Relaxed structures: TaWSSe3

In TaWSSe3 at 8 GPa, every W atom was replaced by Nb or Mo. Each began in the structure of TaWSSe3, and the atoms and the lattice relaxed at 8 GPa within its symmetry.

TaWSSe3 (P-3m1), at 8 GPa, relaxed in BEEF-vdW (VASP):
{"group": "P-3m1", "cell": {"a": 3.281, "c": 24.454}, "sites": [["S", "2d", "1/3", "2/3", 0.311], ["Se", "2d", "1/3", "2/3", 0.442], ["Se", "2d", "1/3", "2/3", 0.8014], ["Se", "2d", "1/3", "2/3", 0.9428], ["Ta", "2d", "1/3", "2/3", 0.1278], ["W", "2d", "1/3", "2/3", 0.6272]]}

TaWSSe3 (P-3m1), at 8 GPa, relaxed in r2SCAN+rVV10 (VASP):
{"group": "P-3m1", "cell": {"a": 3.271, "c": 24.108}, "sites": [["S", "2d", "1/3", "2/3", 0.3107], ["Se", "2d", "1/3", "2/3", 0.4422], ["Se", "2d", "1/3", "2/3", 0.8015], ["Se", "2d", "1/3", "2/3", 0.9429], ["Ta", "2d", "1/3", "2/3", 0.1277], ["W", "2d", "1/3", "2/3", 0.6271]]}

TaWSSe3 (P-3m1), at 8 GPa, relaxed in vdW-DF2 (SIESTA):
{"group": "P-3m1", "cell": {"a": 3.385, "c": 24.753}, "sites": [["S", "2d", "1/3", "2/3", 0.3107], ["Se", "2d", "1/3", "2/3", 0.4417], ["Se", "2d", "1/3", "2/3", 0.8018], ["Se", "2d", "1/3", "2/3", 0.9422], ["Ta", "2d", "1/3", "2/3", 0.1279], ["W", "2d", "1/3", "2/3", 0.6278]]}

TaNbSSe3 (P-3m1), at 8 GPa, relaxed in r2SCAN+D3(BJ) (our DFT code):
{"group": "P-3m1", "cell": {"a": 3.343, "c": 23.712}, "sites": [["Nb", "2d", "1/3", "2/3", 0.6284], ["S", "2d", "1/3", "2/3", 0.3086], ["Se", "2d", "1/3", "2/3", 0.4432], ["Se", "2d", "1/3", "2/3", 0.8019], ["Se", "2d", "1/3", "2/3", 0.9427], ["Ta", "2d", "1/3", "2/3", 0.1279]]}

TaNbSSe3 (P-3m1), at 8 GPa, relaxed in rVV10 (our DFT code):
{"group": "P-3m1", "cell": {"a": 3.381, "c": 23.98}, "sites": [["Nb", "2d", "1/3", "2/3", 0.6287], ["S", "2d", "1/3", "2/3", 0.3083], ["Se", "2d", "1/3", "2/3", 0.4436], ["Se", "2d", "1/3", "2/3", 0.8012], ["Se", "2d", "1/3", "2/3", 0.9433], ["Ta", "2d", "1/3", "2/3", 0.1281]]}

TaNbSSe3 (P-3m1), at 8 GPa, relaxed in LDA (GPAW):
{"group": "P-3m1", "cell": {"a": 3.286, "c": 23.274}, "sites": [["Nb", "2d", "1/3", "2/3", 0.6284], ["S", "2d", "1/3", "2/3", 0.3076], ["Se", "2d", "1/3", "2/3", 0.4445], ["Se", "2d", "1/3", "2/3", 0.8002], ["Se", "2d", "1/3", "2/3", 0.9442], ["Ta", "2d", "1/3", "2/3", 0.1281]]}

TaNbSSe3 (P-3m1), at 8 GPa, relaxed in HSE06+D3(BJ) (our DFT code):
{"group": "P-3m1", "cell": {"a": 3.289, "c": 23.228}, "sites": [["Nb", "2d", "1/3", "2/3", 0.6283], ["S", "2d", "1/3", "2/3", 0.3074], ["Se", "2d", "1/3", "2/3", 0.4446], ["Se", "2d", "1/3", "2/3", 0.8002], ["Se", "2d", "1/3", "2/3", 0.9444], ["Ta", "2d", "1/3", "2/3", 0.128]]}

TaMoSSe3 (P-3m1), at 8 GPa, relaxed in r2SCAN+D3(BJ) (our DFT code):
{"group": "P-3m1", "cell": {"a": 3.264, "c": 23.939}, "sites": [["Mo", "2d", "1/3", "2/3", 0.6268], ["S", "2d", "1/3", "2/3", 0.3109], ["Se", "2d", "1/3", "2/3", 0.4424], ["Se", "2d", "1/3", "2/3", 0.8008], ["Se", "2d", "1/3", "2/3", 0.9428], ["Ta", "2d", "1/3", "2/3", 0.1281]]}

TaMoSSe3 (P-3m1), at 8 GPa, relaxed in rVV10 (our DFT code):
{"group": "P-3m1", "cell": {"a": 3.305, "c": 24.216}, "sites": [["Mo", "2d", "1/3", "2/3", 0.627], ["S", "2d", "1/3", "2/3", 0.3106], ["Se", "2d", "1/3", "2/3", 0.4429], ["Se", "2d", "1/3", "2/3", 0.8], ["Se", "2d", "1/3", "2/3", 0.9433], ["Ta", "2d", "1/3", "2/3", 0.1283]]}

TaMoSSe3 (P-3m1), at 8 GPa, relaxed in BEEF-vdW (VASP):
{"group": "P-3m1", "cell": {"a": 3.283, "c": 24.361}, "sites": [["Mo", "2d", "1/3", "2/3", 0.6269], ["S", "2d", "1/3", "2/3", 0.3114], ["Se", "2d", "1/3", "2/3", 0.4421], ["Se", "2d", "1/3", "2/3", 0.8008], ["Se", "2d", "1/3", "2/3", 0.9426], ["Ta", "2d", "1/3", "2/3", 0.1283]]}

TaMoSSe3 (P-3m1), at 8 GPa, relaxed in LDA (GPAW):
{"group": "P-3m1", "cell": {"a": 3.209, "c": 23.502}, "sites": [["Mo", "2d", "1/3", "2/3", 0.6271], ["S", "2d", "1/3", "2/3", 0.3095], ["Se", "2d", "1/3", "2/3", 0.4436], ["Se", "2d", "1/3", "2/3", 0.7991], ["Se", "2d", "1/3", "2/3", 0.9446], ["Ta", "2d", "1/3", "2/3", 0.1281]]}

TaMoSSe3 (P-3m1), at 8 GPa, relaxed in r2SCAN+rVV10 (VASP):
{"group": "P-3m1", "cell": {"a": 3.274, "c": 24.026}, "sites": [["Mo", "2d", "1/3", "2/3", 0.6268], ["S", "2d", "1/3", "2/3", 0.3111], ["Se", "2d", "1/3", "2/3", 0.4423], ["Se", "2d", "1/3", "2/3", 0.8009], ["Se", "2d", "1/3", "2/3", 0.9427], ["Ta", "2d", "1/3", "2/3", 0.1281]]}

TaMoSSe3 (P-3m1), at 8 GPa, relaxed in HSE06+D3(BJ) (our DFT code):
{"group": "P-3m1", "cell": {"a": 3.207, "c": 23.464}, "sites": [["Mo", "2d", "1/3", "2/3", 0.6267], ["S", "2d", "1/3", "2/3", 0.3098], ["Se", "2d", "1/3", "2/3", 0.4438], ["Se", "2d", "1/3", "2/3", 0.7991], ["Se", "2d", "1/3", "2/3", 0.9447], ["Ta", "2d", "1/3", "2/3", 0.1281]]}

TaMoSSe3 (P-3m1), at 8 GPa, relaxed in vdW-DF2 (SIESTA):
{"group": "P-3m1", "cell": {"a": 3.391, "c": 24.704}, "sites": [["Mo", "2d", "1/3", "2/3", 0.6278], ["S", "2d", "1/3", "2/3", 0.3107], ["Se", "2d", "1/3", "2/3", 0.4417], ["Se", "2d", "1/3", "2/3", 0.8017], ["Se", "2d", "1/3", "2/3", 0.9422], ["Ta", "2d", "1/3", "2/3", 0.128]]}
